Relaxed structures: FeCoB2

Superlattices of FeCoB2 and FeMnB2 were built with (001) interfaces. Each has n planes of Co and then n of Mn, and n was varied. Indices refer to the conventional cell of the ordered crystal (Pmn21). Each stands free: its atoms and lattice relaxed, so the two kinds of layer share one in-plane lattice. The two pure crystals are given unstrained, in the same structure.

Fe2MnCoB4 (Pm), 1 + 1 superlattice, spin-polarized, relaxed in PBE (VASP):
{"group": "Pm", "cell": {"a": 4.0, "b": 2.975, "c": 5.387, "beta": 90.65}, "sites": [["B", "1a", 0.1122, 0, 0.2825], ["B", "1a", 0.3851, 0, 0.7848], ["B", "1b", 0.6241, 0.5, 0.72], ["B", "1b", 0.88, 0.5, 0.2119], ["Co", "1a", 0.8814, 0, 0.9266], ["Fe", "1a", 0.6187, 0, 0.43], ["Fe", "1b", 0.1216, 0.5, 0.5703], ["Mn", "1b", 0.3769, 0.5, 0.0737]]}

Fe2MnCoB4 (Pm), 2 + 2 superlattice, spin-polarized, relaxed in PBE (VASP):
{"group": "Pm", "cell": {"a": 5.379, "b": 2.975, "c": 8.012, "beta": 90.23}, "sites": [["B", "1a", 0.2112, 0, 0.1846], ["B", "1a", 0.2202, 0, 0.6984], ["B", "1a", 0.7154, 0, 0.5565], ["B", "1a", 0.7186, 0, 0.0627], ["B", "1b", 0.2799, 0.5, 0.3013], ["B", "1b", 0.2847, 0.5, 0.8162], ["B", "1b", 0.7807, 0.5, 0.4373], ["B", "1b", 0.7885, 0.5, 0.9449], ["Co", "1a", 0.0662, 0, 0.9406], ["Co", "1b", 0.9257, 0.5, 0.1901], ["Fe", "1a", 0.5652, 0, 0.3112], ["Fe", "1a", 0.5817, 0, 0.8104], ["Fe", "1b", 0.4225, 0.5, 0.5611], ["Fe", "1b", 0.4337, 0.5, 0.0592], ["Mn", "1a", 0.0757, 0, 0.4392], ["Mn", "1b", 0.9302, 0.5, 0.6864]]}

FeMnB2 (Pmn21), spin-polarized, relaxed in PBE (VASP):
{"group": "Pmn2_1", "cell": {"a": 2.967, "b": 5.406, "c": 4.069}, "sites": [["B", "2a", 0, 0.2172, 0.6161], ["B", "2a", 0, 0.7139, 0.8833], ["Fe", "2a", 0, 0.5741, 0.3785], ["Mn", "2a", 0, 0.0722, 0.122]]}
